In6Sn (R-3)

The starting structure is a calculated one from the Alexandria database (agm005546964).

Method
Structure relaxed by PBEsol in our DFT code.

Computing times, on virtual CPUs of a shared AMD EPYC server
Method | k-points | One run
PBEsol (our DFT code) | 11×11×11 | 2.4 min on 1 CPU
MGGAC (VASP) | 11×11×11 | not given
r2SCAN (VASP) | 11×11×11 | not given
HSE06 (our DFT code) | 10×10×10 | 83 s on 16 CPUs
One run is the wall time to compute the 7-atom cell from scratch, at fixed geometry with those k-points, plus any analysis of its bands, orbitals and charges, which differs between methods.

The density of states is a broadened average over interpolated bands, and can be 20% or more from the value at the Fermi level itself.

Structure
{"space_group": "R-3 (No. 148, hexagonal axes)", "abc_angstrom": [14.046, 14.046, 3.186], "angles": [90, 90, 120], "sites": [["In", "18f", 0.236, 0.0443, 0.281], ["Sn", "3a", 0, 0, 0]]}

Stability
At 0 K, PBEsol finds a vibration that is very soft or unstable.

Properties
Formation energy (eV/atom): PBEsol gives 0.012
Volume per atom (Å³): PBEsol gives 25.92
Bulk modulus (GPa): PBEsol gives 45
Density of states at E_F (states/eV per atom): PBEsol gives 0.46
Shear modulus (GPa): PBEsol gives 6
Debye temperature from elasticity (K): PBEsol gives 104
Highest phonon at Γ (cm⁻¹): PBEsol gives 104

It has no band gap in PBEsol, and the states at the Fermi level are mainly In p and In s. It has none in HSE06 either. r2SCAN in our DFT code has no result, as it relaxes the crystal to another structure. The machine-learned potential PET-MAD-S 1.6 has no result, as it relaxes the crystal to another structure.